Relaxed structures: Ni2Zr3Ge4

One point defect at a time was put into Ni2Zr3Ge4: Ge vacancy (3-fold site); Zr vacancy (8-fold site). The perfect cell has 27 atoms. Its lattice was held, and the atoms relaxed.

A neutral Ge vacancy (3-fold site) in Ni2Zr3Ge4 (C2/m), 27-atom cell, relaxed in r2SCAN:
26
Lattice="2.4715 0 -7.3369 5.0421 -5.9987 -0.0007 -5.0421 -5.9987 0.0007" pbc="T T T"
Zr 2.527 -8.013 -7.278
Zr 2.527 -3.984 -7.278
Ge -0.681 -7.915 -6.758
Ge 4.514 -5.999 -6.776
Ge -0.681 -4.082 -6.758
Zr 0.475 -5.999 -5.078
Zr 0.416 -9.967 -5.036
Zr 0.416 -2.03 -5.036
Ni 3.398 -5.999 -4.788
Ni -1.71 -7.769 -4.667
Ni -1.71 -4.228 -4.667
Ge 2.421 -8.06 -4.365
Ge 2.421 -3.938 -4.365
Ge 5.184 -5.999 -3.018
Ge 0.105 -7.96 -2.912
Ni -1.132 -5.999 -2.887
Ge 0.105 -4.037 -2.912
Ni 4.093 -8.001 -2.572
Ni 4.093 -3.996 -2.572
Zr 2.046 -10.021 -2.278
Zr 2.046 -1.976 -2.278
Zr 2.11 -5.999 -2.237
Ge -1.834 -5.999 -0.632
Ge 3.1 -8.065 -0.513
Ge 3.1 -3.932 -0.513
Zr 5.002 -5.999 -0.126

A neutral Ge vacancy (3-fold site) in Ni2Zr3Ge4 (C2/m), 27-atom cell, relaxed in PBEsol:
26
Lattice="2.4632 0 -7.2892 4.9946 -5.9788 -0.0109 -4.9946 -5.9788 0.0109" pbc="T T T"
Zr 2.524 -8.008 -7.215
Zr 2.524 -3.949 -7.215
Ge -0.628 -7.89 -6.715
Ge 4.476 -5.979 -6.727
Ge -0.628 -4.068 -6.715
Zr 0.488 -5.979 -5.052
Zr 0.425 -9.941 -4.993
Zr 0.425 -2.017 -4.993
Ni -1.715 -7.736 -4.67
Ni 3.369 -5.979 -4.745
Ni -1.715 -4.221 -4.67
Ge 2.408 -8.035 -4.325
Ge 2.408 -3.922 -4.325
Ge 5.163 -5.979 -3.002
Ge 0.092 -7.915 -2.887
Ni -1.191 -5.979 -2.936
Ge 0.092 -4.042 -2.887
Ni 4.081 -7.973 -2.546
Ni 4.081 -3.985 -2.546
Zr 2.027 -9.966 -2.257
Zr 2.027 -1.991 -2.257
Zr 2.081 -5.979 -2.221
Ge -1.777 -5.979 -0.654
Ge 3.073 -8.021 -0.507
Ge 3.073 -3.936 -0.507
Zr 4.969 -5.979 -0.107

A neutral Zr vacancy (8-fold site) in Ni2Zr3Ge4 (C2/m), 27-atom cell, relaxed in r2SCAN:
{"group": "C2/m", "cell": {"a": 10.084, "b": 11.997, "c": 7.742, "beta": 108.62}, "sites": [["Ge", "4i", 0.0827, 0, 0.3932], ["Ge", "4i", 0.219, 0.5, 0.067], ["Ge", "8j", 0.0812, 0.3342, 0.3918], ["Ge", "8j", 0.1874, 0.1648, 0.0705], ["Ni", "4i", 0.1868, 0.5, 0.3512], ["Ni", "8j", 0.1944, 0.1672, 0.3758], ["Zr", "4g", 0, 0.3433, 0], ["Zr", "4i", 0.1312, 0.5, 0.6883], ["Zr", "8j", 0.1281, 0.1689, 0.6952]]}

A neutral Zr vacancy (8-fold site) in Ni2Zr3Ge4 (C2/m), 27-atom cell, relaxed in PBEsol:
{"group": "C2/m", "cell": {"a": 9.989, "b": 11.958, "c": 7.694, "beta": 108.8}, "sites": [["Ge", "4i", 0.0813, 0, 0.3908], ["Ge", "4i", 0.2217, 0.5, 0.0684], ["Ge", "8j", 0.08, 0.3346, 0.3906], ["Ge", "8j", 0.1843, 0.1645, 0.0708], ["Ni", "4i", 0.1862, 0.5, 0.3511], ["Ni", "8j", 0.1936, 0.1672, 0.3771], ["Zr", "4g", 0, 0.3456, 0], ["Zr", "4i", 0.1318, 0.5, 0.689], ["Zr", "8j", 0.1284, 0.17, 0.6956]]}
